Computed properties of Ge6S3Se2Te (P3m1)

The starting structure is that of GeSe (Fm-3m), with 1/2 of the Se replaced by S and 1/6 of the Se replaced by Te in one ordered arrangement.

We optimised the atoms and lattice with plane-wave PBEsol in GPAW, keeping the symmetry. For comparison we relaxed it with the machine-learned potential PET-OMat-S.

Computing times, on virtual CPUs of a shared server
Method | k-points | One run
PBEsol (GPAW) | 8×8×2 | 2.3 min on 2 CPUs
PET-OMat-S | n/a | under 1 s on 1 CPU
One run is the wall time to compute the 12-atom cell from scratch, at fixed geometry with those k-points, plus any analysis of its bands, orbitals and charges, which differs between methods.

The formation energy's elemental references include the S8 molecule.

Trigonal, P3m1 (No. 156), with a = 3.884 Å, c = 19.390 Å
S 1b (1/3, 2/3, 0.0883), 1b (1/3, 2/3, 0.5853), 1c (2/3, 1/3, 0.9319)
Ge 1a (0, 0, 0.9984), 1c (2/3, 1/3, 0.1545), 1b (1/3, 2/3, 0.3248), 1a (0, 0, 0.4956), 1c (2/3, 1/3, 0.6510), 1b (1/3, 2/3, 0.8420)
Se 1a (0, 0, 0.2506), 1c (2/3, 1/3, 0.4214)
Te 1a (0, 0, 0.7561)

At 0 K, PET-OMat-S finds no imaginary vibration in a supercell of 48 atoms.

Property | PBEsol | PET-OMat-S
Formation energy (eV/atom) | −0.238 | −0.188
Bulk modulus (GPa) | n/a | 35